Relaxed structures: TiRh3

The amount of Re in TiRh3 was varied, by putting it in place of one Ti atom in cells of 32 and 16 atoms. In each cell the atoms and the lattice relaxed.

Re substituting for Ti in TiRh3 (Pm-3m), 12.5% Re, relaxed in r2SCAN:
{"group": "Pm-3m", "cell": {"a": 7.638}, "sites": [["Re", "1a", 0, 0, 0], ["Rh", "12i", 0, 0.2476, 0.2476], ["Rh", "12j", 0.2494, 0.2494, 0.5], ["Ti", "1b", 0.5, 0.5, 0.5], ["Ti", "3c", 0, 0.5, 0.5], ["Ti", "3d", 0, 0, 0.5]]}

Re substituting for Ti in TiRh3 (Pm-3m), 12.5% Re, relaxed in PBEsol:
{"group": "Pm-3m", "cell": {"a": 7.597}, "sites": [["Re", "1a", 0, 0, 0], ["Rh", "12i", 0, 0.2478, 0.2478], ["Rh", "12j", 0.2494, 0.2494, 0.5], ["Ti", "1b", 0.5, 0.5, 0.5], ["Ti", "3c", 0, 0.5, 0.5], ["Ti", "3d", 0, 0, 0.5]]}

Re substituting for Ti in TiRh3 (Pm-3m), 12.5% Re, relaxed in HSE06:
{"group": "Pm-3m", "cell": {"a": 7.601}, "sites": [["Re", "1a", 0, 0, 0], ["Rh", "12i", 0, 0.2474, 0.2474], ["Rh", "12j", 0.2495, 0.2495, 0.5], ["Ti", "1b", 0.5, 0.5, 0.5], ["Ti", "3c", 0, 0.5, 0.5], ["Ti", "3d", 0, 0, 0.5]]}

Re substituting for Ti in TiRh3 (Pm-3m), 25% Re, relaxed in r2SCAN:
{"group": "Im-3m", "cell": {"a": 7.636}, "sites": [["Re", "2a", 0, 0, 0], ["Rh", "24h", 0, 0.2478, 0.2478], ["Ti", "6b", 0, 0, 0.5]]}

Re substituting for Ti in TiRh3 (Pm-3m), 25% Re, relaxed in PBEsol:
{"group": "Im-3m", "cell": {"a": 7.596}, "sites": [["Re", "2a", 0, 0, 0], ["Rh", "24h", 0, 0.248, 0.248], ["Ti", "6b", 0, 0, 0.5]]}

Re substituting for Ti in TiRh3 (Pm-3m), 25% Re, relaxed in HSE06:
{"group": "Im-3m", "cell": {"a": 7.597}, "sites": [["Re", "2a", 0, 0, 0], ["Rh", "24h", 0, 0.2476, 0.2476], ["Ti", "6b", 0, 0, 0.5]]}
